Crystal record: ScTlGeCl6 (P312)

The starting structure is a calculated one from the Alexandria database (agm005074758).

We optimised the atoms and lattice with plane-wave r2SCAN in our DFT code, keeping the symmetry. We then ran the hybrid HSE06 (VASP) on the result. For comparison we relaxed it with PBEsol (our DFT code).

Computing times, on virtual CPUs of a shared AMD EPYC server
Method | k-points | One run
r2SCAN (our DFT code) | 4×4×4 | 41 s on 1 CPU
PBEsol (our DFT code) | 4×4×4 | 31 s on 1 CPU
GLLB-SC (GPAW) | 4×4×4 | not given
MGGAC (VASP) | 4×4×4 | not given
CAM-B3LYP (VASP) | 3×3×2 | not given
HSE06 (VASP) | 3×3×2 | not given
HSE06+BSE (VASP) | 4×4×4 | not given
One run is the wall time to compute the 9-atom cell from scratch, at fixed geometry with those k-points, plus any analysis of its bands, orbitals and charges, which differs between methods. The time of a method with +BSE in its name includes its semilocal bands and screening, but not the run whose gap it borrows.

Spin-orbit coupling is left out of the properties listed below, though the crystal holds Tl.

The crystal is trigonal (P312). Its primitive cell in fractional coordinates:
a, b, c = 6.744, 6.744, 6.91 Å; α, β, γ = 90°, 90°, 120°
Cl 0.0178 0.3794 0.2905
Cl 0.6206 0.6384 0.2905
Cl 0.3616 0.9822 0.2905
Cl 0.6206 0.9822 0.7095
Cl 0.3616 0.3794 0.7095
Cl 0.0178 0.6384 0.7095
Sc 0.3333 0.6667 0.5
Ge 0.6667 0.3333 0.5
Tl 0 0 0

At 0 K, r2SCAN finds a vibration that is very soft or unstable.

Property | Method and value
Band gap (eV) | r2SCAN gives 3.28, HSE06 gives 4.18, PBEsol gives 2.92
Formation energy (eV/atom) | r2SCAN gives −1.651, PBEsol gives −1.497
Volume per atom (Å³) | r2SCAN gives 30.24, PBEsol gives 29.21
Bulk modulus (GPa) | PBEsol gives 19
Harmonic-mean hole mass (m_e) | r2SCAN gives 2.78, PBEsol gives 2.75
Mean electronic permittivity | r2SCAN gives 3.59, PBEsol gives 3.96

In r2SCAN the gap is indirect; the valence edge is mainly Cl p and Ge s; the conduction edge is mainly Sc d. CAM-B3LYP typically makes a semiconductor's gap 2.5 eV too wide. The hybrid CAM-B3LYP in the program VASP disagrees on the band gap, giving 7.08 eV. LDA in the program GPAW disagrees on the volume per atom, giving 26.76 Å³. Excitons were added by the Bethe-Salpeter equation (HSE06+BSE, in VASP), on r2SCAN bands moved rigidly to the gap of HSE06. In tests, such excitons' binding energies lay 10 to 90% above those of published calculations. The ions are held still. In a polar crystal their screening weakens the real binding, at times severalfold if it is well under 1 eV. The equation's k-mesh and limited bands can put its refractive index 5% off, or 10% near the absorption edge. HSE06's gap is often 1 to 3 eV too narrow in a wide-gap crystal, and about 1 eV in a thin film, which puts the excitons too low by as much, and an index up to 15% too high. In HSE06+BSE, the lowest direct exciton's binding energy is 1.12 eV, the lowest bright exciton's energy is 3.17 eV and the mean refractive index at 589 nm is 2.20. The binding energy counts from the smallest direct gap, and that exciton is bright.